Relaxed structures: Rh3Pb2S2

In Rh3Pb2S2, every Rh atom was replaced by Co or Ni. Each began in the structure of Rh3Pb2S2, and the atoms and the lattice relaxed within its symmetry.

Rh3Pb2S2 (R-3m), relaxed in PBEsol (GPAW):
{"group": "R-3m", "cell": {"a": 5.714, "c": 13.789}, "sites": [["Pb", "3a", 0, 0, 0], ["Pb", "3b", 0, 0, 0.5], ["Rh", "9d", 0, 0.5, 0.5], ["S", "6c", 0, 0, 0.2842]]}

Rh3Pb2S2 (R-3m), relaxed in optB88-vdW (VASP):
{"group": "R-3m", "cell": {"a": 5.785, "c": 14.037}, "sites": [["Pb", "3a", 0, 0, 0], ["Pb", "3b", 0, 0, 0.5], ["Rh", "9d", 0, 0.5, 0.5], ["S", "6c", 0, 0, 0.2834]]}

Rh3Pb2S2 (R-3m), relaxed in AM05 (SIESTA):
{"group": "R-3m", "cell": {"a": 5.713, "c": 13.969}, "sites": [["Pb", "3a", 0, 0, 0], ["Pb", "3b", 0, 0, 0.5], ["Rh", "9d", 0, 0.5, 0.5], ["S", "6c", 0, 0, 0.2834]]}

Co3Pb2S2 (R-3m), spin-polarized, relaxed in optB88-vdW (VASP):
{"group": "R-3m", "cell": {"a": 5.485, "c": 13.649}, "sites": [["Co", "9d", 0, 0.5, 0.5], ["Pb", "3a", 0, 0, 0], ["Pb", "3b", 0, 0, 0.5], ["S", "6c", 0, 0, 0.2764]]}

Co3Pb2S2 (R-3m), spin-polarized, relaxed in AM05 (SIESTA):
{"group": "R-3m", "cell": {"a": 5.407, "c": 13.555}, "sites": [["Co", "9d", 0, 0.5, 0.5], ["Pb", "3a", 0, 0, 0], ["Pb", "3b", 0, 0, 0.5], ["S", "6c", 0, 0, 0.2771]]}

Ni3Pb2S2 (R-3m), relaxed in optB88-vdW (VASP):
{"group": "R-3m", "cell": {"a": 5.689, "c": 13.641}, "sites": [["Ni", "9d", 0, 0.5, 0.5], ["Pb", "3a", 0, 0, 0], ["Pb", "3b", 0, 0, 0.5], ["S", "6c", 0, 0, 0.2727]]}

Ni3Pb2S2 (R-3m), relaxed in AM05 (SIESTA):
{"group": "R-3m", "cell": {"a": 5.551, "c": 13.695}, "sites": [["Ni", "9d", 0, 0.5, 0.5], ["Pb", "3a", 0, 0, 0], ["Pb", "3b", 0, 0, 0.5], ["S", "6c", 0, 0, 0.2745]]}

Ni3Pb2S2 (R-3m), held on the lattice of Rh3Pb2S2, relaxed in PBEsol (GPAW):
{"group": "R-3m", "cell": {"a": 5.713, "c": 13.783}, "sites": [["Ni", "9d", 0, 0.5, 0.5], ["Pb", "3a", 0, 0, 0], ["Pb", "3b", 0, 0, 0.5], ["S", "6c", 0, 0, 0.269]]}

Ni3Pb2S2 (R-3m), held on the lattice of Rh3Pb2S2, relaxed in optB88-vdW (VASP):
{"group": "R-3m", "cell": {"a": 5.785, "c": 14.038}, "sites": [["Ni", "9d", 0, 0.5, 0.5], ["Pb", "3a", 0, 0, 0], ["Pb", "3b", 0, 0, 0.5], ["S", "6c", 0, 0, 0.2684]]}

Ni3Pb2S2 (R-3m), held on the lattice of Rh3Pb2S2, relaxed in AM05 (SIESTA):
{"group": "R-3m", "cell": {"a": 5.712, "c": 13.971}, "sites": [["Ni", "9d", 0, 0.5, 0.5], ["Pb", "3a", 0, 0, 0], ["Pb", "3b", 0, 0, 0.5], ["S", "6c", 0, 0, 0.2691]]}
